Relaxed structures: LaGaO3

In LaGaO3, one Ga atom in 6 was replaced by Ge, Cd or Hg. All runs used one cell of 30 atoms, in which the atoms and the lattice relaxed.

Ge substituting for Ga in LaGaO3 (R-3c), 1 in 6, relaxed in r2SCAN:
{"group": "P-1", "cell": {"a": 5.53, "b": 5.53, "c": 13.516, "alpha": 89.93, "beta": 89.94, "gamma": 60.47}, "sites": [["Ga", "1e", 0.5, 0.5, 0], ["Ga", "2i", 0.1658, 0.1678, 0.8343], ["Ga", "2i", 0.1667, 0.1666, 0.3305], ["Ge", "1h", 0.5, 0.5, 0.5], ["La", "2i", 0.1607, 0.1722, 0.0823], ["La", "2i", 0.1738, 0.1591, 0.5848], ["La", "2i", 0.493, 0.507, 0.7527], ["O", "2i", 0.029, 0.5271, 0.7654], ["O", "2i", 0.0769, 0.9221, 0.2484], ["O", "2i", 0.1412, 0.6373, 0.0695], ["O", "2i", 0.1944, 0.6946, 0.5983], ["O", "2i", 0.2553, 0.4097, 0.4157], ["O", "2i", 0.3049, 0.808, 0.9042], ["O", "2i", 0.3582, 0.8645, 0.4303], ["O", "2i", 0.4086, 0.2588, 0.9171], ["O", "2i", 0.4707, 0.9739, 0.7374]]}

Ge substituting for Ga in LaGaO3 (R-3c), 1 in 6, relaxed in PBEsol:
{"group": "P-1", "cell": {"a": 5.511, "b": 5.512, "c": 13.47, "alpha": 89.93, "beta": 89.9, "gamma": 60.56}, "sites": [["Ga", "1b", 0, 0, 0.5], ["Ga", "2i", 0.332, 0.3343, 0.6659], ["Ga", "2i", 0.3339, 0.3329, 0.1693], ["Ge", "1a", 0, 0, 0], ["La", "2i", 0.0088, 0.9913, 0.2528], ["La", "2i", 0.3263, 0.3408, 0.4179], ["La", "2i", 0.3421, 0.3251, 0.9151], ["O", "2i", 0.0301, 0.5308, 0.2664], ["O", "2i", 0.086, 0.2474, 0.0839], ["O", "2i", 0.1354, 0.6389, 0.5685], ["O", "2i", 0.1942, 0.6975, 0.0988], ["O", "2i", 0.2462, 0.0866, 0.5829], ["O", "2i", 0.3057, 0.8028, 0.4028], ["O", "2i", 0.3659, 0.8599, 0.9321], ["O", "2i", 0.4167, 0.5813, 0.7492], ["O", "2i", 0.4727, 0.9681, 0.2358]]}

Ge substituting for Ga in LaGaO3 (R-3c), 1 in 6, relaxed in r2SCAN+D3(BJ)-ATM:
{"group": "P-1", "cell": {"a": 5.516, "b": 5.516, "c": 13.481, "alpha": 89.97, "beta": 89.95, "gamma": 60.5}, "sites": [["Ga", "1b", 0, 0, 0.5], ["Ga", "2i", 0.3321, 0.3342, 0.6657], ["Ga", "2i", 0.3335, 0.3331, 0.1695], ["Ge", "1a", 0, 0, 0], ["La", "2i", 0.0067, 0.9933, 0.2527], ["La", "2i", 0.3281, 0.3391, 0.4176], ["La", "2i", 0.3405, 0.3265, 0.9152], ["O", "2i", 0.0267, 0.529, 0.2652], ["O", "2i", 0.091, 0.2441, 0.0842], ["O", "2i", 0.1372, 0.6416, 0.5697], ["O", "2i", 0.1945, 0.6942, 0.0981], ["O", "2i", 0.2406, 0.0919, 0.583], ["O", "2i", 0.3085, 0.805, 0.4044], ["O", "2i", 0.3641, 0.8581, 0.9302], ["O", "2i", 0.4227, 0.5764, 0.7484], ["O", "2i", 0.474, 0.971, 0.2375]]}

Cd substituting for Ga in LaGaO3 (R-3c), 1 in 6, spin-polarized, relaxed in r2SCAN:
{"group": "P-3", "cell": {"a": 5.601, "c": 13.503}, "sites": [["Cd", "1a", 0, 0, 0], ["Ga", "1b", 0, 0, 0.5], ["Ga", "2d", "1/3", "2/3", 0.3361], ["Ga", "2d", "1/3", "2/3", 0.8258], ["La", "2c", 0, 0, 0.2543], ["La", "2d", "1/3", "2/3", 0.0862], ["La", "2d", "1/3", "2/3", 0.5812], ["O", "6g", 0.0005, 0.4321, 0.7443], ["O", "6g", 0.0963, 0.7456, 0.9077], ["O", "6g", 0.1022, 0.3334, 0.4183]]}

Cd substituting for Ga in LaGaO3 (R-3c), 1 in 6, spin-polarized, relaxed in PBEsol:
{"group": "P-3", "cell": {"a": 5.593, "c": 13.406}, "sites": [["Cd", "1a", 0, 0, 0], ["Ga", "1b", 0, 0, 0.5], ["Ga", "2d", "1/3", "2/3", 0.336], ["Ga", "2d", "1/3", "2/3", 0.8261], ["La", "2c", 0, 0, 0.2539], ["La", "2d", "1/3", "2/3", 0.0857], ["La", "2d", "1/3", "2/3", 0.5813], ["O", "6g", 0.0007, 0.4282, 0.7443], ["O", "6g", 0.0925, 0.7422, 0.908], ["O", "6g", 0.0981, 0.3335, 0.4183]]}

Cd substituting for Ga in LaGaO3 (R-3c), 1 in 6, spin-polarized, relaxed in r2SCAN+D3(BJ)-ATM:
{"group": "P-3", "cell": {"a": 5.59, "c": 13.468}, "sites": [["Cd", "1a", 0, 0, 0], ["Ga", "1b", 0, 0, 0.5], ["Ga", "2d", "1/3", "2/3", 0.3361], ["Ga", "2d", "1/3", "2/3", 0.8258], ["La", "2c", 0, 0, 0.2541], ["La", "2d", "1/3", "2/3", 0.086], ["La", "2d", "1/3", "2/3", 0.5812], ["O", "6g", 0.0004, 0.4324, 0.7443], ["O", "6g", 0.0969, 0.7461, 0.9078], ["O", "6g", 0.1026, 0.3335, 0.4183]]}

Hg substituting for Ga in LaGaO3 (R-3c), 1 in 6, spin-polarized, relaxed in r2SCAN:
{"group": "P-3", "cell": {"a": 5.613, "c": 13.588}, "sites": [["Ga", "1b", 0, 0, 0.5], ["Ga", "2d", "1/3", "2/3", 0.3374], ["Ga", "2d", "1/3", "2/3", 0.8232], ["Hg", "1a", 0, 0, 0], ["La", "2c", 0, 0, 0.256], ["La", "2d", "1/3", "2/3", 0.0901], ["La", "2d", "1/3", "2/3", 0.5805], ["O", "6g", 0.0001, 0.4307, 0.7427], ["O", "6g", 0.0932, 0.7411, 0.9044], ["O", "6g", 0.1013, 0.3335, 0.4189]]}

Hg substituting for Ga in LaGaO3 (R-3c), 1 in 6, spin-polarized, relaxed in PBEsol:
{"group": "P-3", "cell": {"a": 5.604, "c": 13.491}, "sites": [["Ga", "1b", 0, 0, 0.5], ["Ga", "2d", "1/3", "2/3", 0.3373], ["Ga", "2d", "1/3", "2/3", 0.8235], ["Hg", "1a", 0, 0, 0], ["La", "2c", 0, 0, 0.2557], ["La", "2d", "1/3", "2/3", 0.0899], ["La", "2d", "1/3", "2/3", 0.5805], ["O", "6g", 0.0001, 0.427, 0.7429], ["O", "6g", 0.0896, 0.7382, 0.9046], ["O", "6g", 0.0972, 0.3335, 0.4189]]}

Hg substituting for Ga in LaGaO3 (R-3c), 1 in 6, spin-polarized, relaxed in r2SCAN+D3(BJ)-ATM:
{"group": "P-3", "cell": {"a": 5.602, "c": 13.545}, "sites": [["Ga", "1b", 0, 0, 0.5], ["Ga", "2d", "1/3", "2/3", 0.3372], ["Ga", "2d", "1/3", "2/3", 0.8232], ["Hg", "1a", 0, 0, 0], ["La", "2c", 0, 0, 0.2559], ["La", "2d", "1/3", "2/3", 0.0892], ["La", "2d", "1/3", "2/3", 0.5805], ["O", "6g", 0.0001, 0.4309, 0.7429], ["O", "6g", 0.0939, 0.7412, 0.9049], ["O", "6g", 0.1017, 0.3335, 0.4188]]}
